Relaxed structures: Ca2Pd3NiAs4

One point defect at a time was put into Ca2Pd3NiAs4: Ni-on-As antisite (site 2 of 3); Ni interstitial. The perfect cell has 30 atoms. Its lattice was held, and the atoms relaxed.

Ca2Pd3NiAs4 (P-4m2), relaxed in r2SCAN:
{"group": "P-4m2", "cell": {"a": 4.279, "c": 10.116}, "sites": [["As", "1c", 0.5, 0.5, 0.5], ["As", "1d", 0, 0, 0.5], ["As", "2g", 0, 0.5, 0.1245], ["Ca", "2g", 0, 0.5, 0.7562], ["Ni", "1a", 0, 0, 0], ["Pd", "1b", 0.5, 0.5, 0], ["Pd", "2g", 0, 0.5, 0.3663]]}

Ca2Pd3NiAs4 (P-4m2), relaxed in PBEsol:
{"group": "P-4m2", "cell": {"a": 4.231, "c": 10.108}, "sites": [["As", "1c", 0.5, 0.5, 0.5], ["As", "1d", 0, 0, 0.5], ["As", "2g", 0, 0.5, 0.1249], ["Ca", "2g", 0, 0.5, 0.7579], ["Ni", "1a", 0, 0, 0], ["Pd", "1b", 0.5, 0.5, 0], ["Pd", "2g", 0, 0.5, 0.3648]]}

Ca2Pd3NiAs4 (P-4m2), relaxed in r2SCAN+rVV10:
{"group": "P-4m2", "cell": {"a": 4.254, "c": 10.109}, "sites": [["As", "1c", 0.5, 0.5, 0.5], ["As", "1d", 0, 0, 0.5], ["As", "2g", 0, 0.5, 0.1249], ["Ca", "2g", 0, 0.5, 0.7563], ["Ni", "1a", 0, 0, 0], ["Pd", "1b", 0.5, 0.5, 0], ["Pd", "2g", 0, 0.5, 0.3656]]}

A neutral Ni-on-As antisite (site 2 of 3) in Ca2Pd3NiAs4 (P-4m2), 30-atom cell, relaxed in r2SCAN:
30
Lattice="4.2789 4.2789 0 -4.2789 8.5577 0 0 0 10.1161" pbc="T T T"
Ni -0.021 4.394 0.089
Pd 1.973 6.423 0.084
As -2.082 8.46 1.188
As 2.146 4.226 1.258
As -2.131 4.275 1.334
Ca -0.006 2.069 2.382
Ca 0.01 10.619 2.514
Ca 0.018 6.346 2.58
Pd -2.177 8.391 3.603
Pd 2.198 4.007 3.72
Pd 2.196 8.385 3.84
Ni 0.041 0.454 5.035
As 1.86 1.923 5.024
As -0.026 8.624 4.97
As 0.073 4.319 5.081
As 2.439 6.143 5.054
As -2.242 6.414 5.078
Pd -0.205 10.889 6.149
Pd 0.066 6.513 6.279
Pd 0.022 2.402 6.774
Ca -2.159 8.58 7.571
Ca 2.093 8.619 7.555
Ca 2.19 4.38 7.684
As 0.011 10.756 8.665
As -0.037 6.498 8.772
As -0.025 2.199 9.143
Pd -2.189 6.33 10.022
Ni 0.025 8.584 10.05
Ni -4.219 8.506 10.114
Pd -2.006 10.622 10.099

A neutral Ni-on-As antisite (site 2 of 3) in Ca2Pd3NiAs4 (P-4m2), 30-atom cell, relaxed in PBEsol:
30
Lattice="4.2308 4.2308 0 -4.2308 8.4616 0 0 0 10.1079" pbc="T T T"
Ni -0.046 4.361 0.079
Pd 1.975 6.358 0.072
As -2.063 8.374 1.197
As 2.107 4.183 1.259
As 2.105 8.467 1.333
Ca -0.005 2.037 2.374
Ca 0.008 10.513 2.51
Ca 0.015 6.277 2.552
Pd -2.151 8.312 3.594
Pd 2.163 3.978 3.706
Pd 2.162 8.304 3.801
Ni 0.037 0.422 5.038
As 1.85 1.913 5.031
As -0.03 8.516 4.975
As 0.057 4.253 5.078
As 2.39 6.097 5.052
As -2.191 6.345 5.069
Pd -0.182 10.759 6.16
Pd 0.072 6.426 6.299
Pd 0.016 2.343 6.763
Ca -2.143 8.487 7.581
Ca 2.08 8.513 7.573
Ca 2.164 4.318 7.688
As 0.017 10.618 8.646
As -0.031 6.42 8.763
As -0.006 2.179 9.126
Pd -2.161 6.277 10.017
Ni 0.028 8.489 10.041
Ni -4.186 8.395 10.107
Pd -1.962 10.509 10.097

A neutral Ni-on-As antisite (site 2 of 3) in Ca2Pd3NiAs4 (P-4m2), 30-atom cell, relaxed in r2SCAN+rVV10:
30
Lattice="4.2538 4.2538 0 -4.2538 8.5077 0 0 0 10.1089" pbc="T T T"
Ni -0.026 4.374 0.086
Pd 1.959 6.393 0.084
As -2.069 8.409 1.195
As 2.134 4.202 1.255
As -2.121 4.254 1.341
Ca -0.006 2.056 2.377
Ca 0.009 10.556 2.51
Ca 0.02 6.308 2.578
Pd -2.17 8.342 3.598
Pd 2.189 3.984 3.706
Pd 2.184 8.338 3.831
Ni 0.039 0.443 5.035
As 1.849 1.916 5.023
As -0.03 8.576 4.966
As 0.076 4.287 5.077
As 2.419 6.109 5.052
As -2.224 6.377 5.078
Pd -0.203 10.829 6.151
Pd 0.072 6.474 6.277
Pd 0.021 2.379 6.772
Ca -2.147 8.531 7.567
Ca 2.084 8.568 7.552
Ca 2.173 4.354 7.686
As 0.011 10.692 8.652
As -0.036 6.459 8.757
As -0.025 2.189 9.134
Pd -2.176 6.296 10.014
Ni 0.026 8.535 10.044
Ni -4.193 8.454 10.107
Pd -1.991 10.554 10.091

A neutral Ni interstitial in Ca2Pd3NiAs4 (P-4m2), 30-atom cell, relaxed in r2SCAN:
31
Lattice="4.2789 4.2789 0 -4.2789 8.5577 0 0 0 10.1161" pbc="T T T"
Ni 0 0.069 0.03
Pd 2.129 6.448 0.013
Pd -2.129 6.527 0.013
As -2.139 4.348 1.225
As 2.265 4.344 1.298
As -2.265 8.63 1.298
Ca 0.008 2.588 2.421
Ca 0 6.487 2.444
Ca -0.008 10.387 2.421
Ni 0 0.069 2.567
Pd -2.139 4.348 3.701
Pd 2.007 4.364 3.758
Pd -2.007 8.61 3.758
As 0 0.069 4.915
As 2.139 2.208 5.107
As -0.032 4.339 5.138
As -2.1 6.473 5.068
As 2.1 6.502 5.068
As 0.032 8.636 5.138
Pd -0.03 2.122 6.384
Pd 0 6.487 6.439
Pd 0.03 10.853 6.384
Ca -2.139 4.348 7.647
Ca 2.124 4.321 7.661
Ca -2.124 8.653 7.661
As -0.001 2.213 8.831
As 0.001 10.762 8.831
As 0 6.487 8.859
Ni -0.139 4.364 9.997
Ni 0.139 8.61 9.997
Pd 2.139 2.208 10.114

A neutral Ni interstitial in Ca2Pd3NiAs4 (P-4m2), 30-atom cell, relaxed in PBEsol:
31
Lattice="4.2308 4.2308 0 -4.2308 8.4616 0 0 0 10.1079" pbc="T T T"
Ni 0 0.068 0.014
Pd -2.116 6.437 0.001
Pd 2.116 6.392 0.001
As -2.115 4.299 1.231
As 2.198 4.303 1.278
As -2.198 8.526 1.278
Ca -0.005 2.558 2.428
Ca 0 6.414 2.426
Ca 0.005 10.271 2.428
Ni 0 0.068 2.528
Pd -2.115 4.299 3.693
Pd 1.985 4.328 3.724
Pd -1.985 8.501 3.724
As 0 0.068 4.903
As 2.115 2.184 5.079
As -0.03 4.295 5.132
As -2.082 6.401 5.077
As 2.082 6.428 5.077
As 0.03 8.534 5.132
Pd -0.016 2.104 6.39
Pd 0.016 10.725 6.39
Pd 0 6.414 6.46
Ca -2.115 4.299 7.674
Ca 2.102 4.278 7.663
Ca -2.102 8.551 7.663
As 0.003 2.178 8.816
As -0.003 10.651 8.816
As 0 6.414 8.859
Ni -0.038 4.303 10.036
Ni 0.038 8.526 10.036
Pd 2.115 2.184 10.107

A neutral Ni interstitial in Ca2Pd3NiAs4 (P-4m2), 30-atom cell, relaxed in r2SCAN+rVV10:
31
Lattice="4.2538 4.2538 0 -4.2538 8.5077 0 0 0 10.1089" pbc="T T T"
Ni 0 0.069 0.024
Pd 2.124 6.417 0.008
Pd -2.124 6.482 0.008
As -2.127 4.322 1.228
As 2.228 4.322 1.288
As -2.228 8.577 1.288
Ca 0.001 2.569 2.434
Ca 0 6.449 2.439
Ca -0.001 10.33 2.434
Ni 0 0.069 2.545
Pd -2.127 4.322 3.695
Pd 1.993 4.346 3.739
Pd -1.993 8.552 3.739
As 0 0.069 4.902
As 2.127 2.196 5.09
As -0.032 4.317 5.136
As -2.088 6.435 5.07
As 2.088 6.464 5.07
As 0.032 8.582 5.136
Pd -0.025 2.109 6.381
Pd 0.025 10.79 6.381
Pd 0 6.449 6.45
Ca -2.127 4.322 7.655
Ca 2.114 4.298 7.652
Ca -2.114 8.601 7.652
As 0.001 2.194 8.817
As -0.001 10.705 8.817
As 0 6.449 8.858
Ni -0.081 4.331 10.018
Ni 0.081 8.568 10.018
Pd 2.127 2.196 10.107
